Relaxed structures: Ca2GaBi4

One point defect at a time was put into Ca2GaBi4: Ca vacancy; Bi-on-Ca antisite. The perfect cell has 28 atoms. Its lattice was held, and the atoms relaxed.

Ca2GaBi4 (I4/mmm), relaxed in r2SCAN+SOC:
{"group": "I4/mmm", "cell": {"a": 6.797, "c": 9.472}, "sites": [["Bi", "8f", 0.25, 0.25, 0.25], ["Ca", "4c", 0, 0.5, 0], ["Ga", "2a", 0, 0, 0]]}

A neutral Ca vacancy in Ca2GaBi4 (I4/mmm), 28-atom cell, relaxed in r2SCAN:
{"group": "Fmmm", "cell": {"a": 13.432, "b": 13.432, "c": 19.293}, "sites": [["Bi", "32p", 0.1229, 0.1193, 0.1205], ["Bi", "32p", 0.1248, 0.1231, 0.3743], ["Ca", "4b", 0, 0, 0.5], ["Ca", "8e", 0.25, 0.25, 0], ["Ca", "8f", 0.25, 0.25, 0.25], ["Ca", "8i", 0, 0, 0.2491], ["Ga", "8d", 0.25, 0, 0.25], ["Ga", "8h", 0, 0.2219, 0]]}

A neutral Ca vacancy in Ca2GaBi4 (I4/mmm), 28-atom cell, relaxed in PBEsol:
{"group": "Fmmm", "cell": {"a": 13.281, "b": 13.281, "c": 19.083}, "sites": [["Bi", "32p", 0.1234, 0.1215, 0.1206], ["Bi", "32p", 0.1252, 0.1254, 0.3742], ["Ca", "4b", 0, 0, 0.5], ["Ca", "8e", 0.25, 0.25, 0], ["Ca", "8f", 0.25, 0.25, 0.25], ["Ca", "8i", 0, 0, 0.2489], ["Ga", "8d", 0.25, 0, 0.25], ["Ga", "8h", 0, 0.2335, 0]]}

A neutral Ca vacancy in Ca2GaBi4 (I4/mmm), 28-atom cell, relaxed in r2SCAN+SOC:
{"group": "Fmmm", "cell": {"a": 13.594, "b": 13.594, "c": 18.944}, "sites": [["Bi", "32p", 0.1226, 0.1207, 0.1207], ["Bi", "32p", 0.125, 0.1254, 0.374], ["Ca", "4b", 0, 0, 0.5], ["Ca", "8e", 0.25, 0.25, 0], ["Ca", "8f", 0.25, 0.25, 0.25], ["Ca", "8i", 0, 0, 0.2497], ["Ga", "8d", 0.25, 0, 0.25], ["Ga", "8h", 0, 0.2299, 0]]}

A neutral Bi-on-Ca antisite in Ca2GaBi4 (I4/mmm), 28-atom cell, relaxed in r2SCAN:
{"group": "Fmmm", "cell": {"a": 13.432, "b": 13.432, "c": 19.293}, "sites": [["Bi", "4a", 0, 0, 0], ["Bi", "32p", 0.1251, 0.1246, 0.374], ["Bi", "32p", 0.1251, 0.1252, 0.1235], ["Ca", "4b", 0, 0, 0.5], ["Ca", "8e", 0.25, 0.25, 0], ["Ca", "8f", 0.25, 0.25, 0.25], ["Ca", "8i", 0, 0, 0.2483], ["Ga", "8d", 0.25, 0, 0.25], ["Ga", "8h", 0, 0.2483, 0.5]]}

A neutral Bi-on-Ca antisite in Ca2GaBi4 (I4/mmm), 28-atom cell, relaxed in PBEsol:
{"group": "Fmmm", "cell": {"a": 13.281, "b": 13.281, "c": 19.083}, "sites": [["Bi", "4a", 0, 0, 0], ["Bi", "32p", 0.125, 0.1246, 0.3741], ["Bi", "32p", 0.1251, 0.1252, 0.1237], ["Ca", "4b", 0, 0, 0.5], ["Ca", "8e", 0.25, 0.25, 0], ["Ca", "8f", 0.25, 0.25, 0.25], ["Ca", "8i", 0, 0, 0.2486], ["Ga", "8d", 0.25, 0, 0.25], ["Ga", "8h", 0, 0.2488, 0.5]]}

A neutral Bi-on-Ca antisite in Ca2GaBi4 (I4/mmm), 28-atom cell, relaxed in r2SCAN+SOC:
{"group": "Fmmm", "cell": {"a": 13.594, "b": 13.594, "c": 18.944}, "sites": [["Bi", "4a", 0, 0, 0], ["Bi", "32p", 0.1257, 0.1253, 0.3737], ["Bi", "32p", 0.1258, 0.1264, 0.1245], ["Ca", "4b", 0, 0, 0.5], ["Ca", "8e", 0.25, 0.25, 0], ["Ca", "8f", 0.25, 0.25, 0.25], ["Ca", "8i", 0, 0, 0.2486], ["Ga", "8d", 0.25, 0, 0.25], ["Ga", "8h", 0, 0.25, 0.5]]}
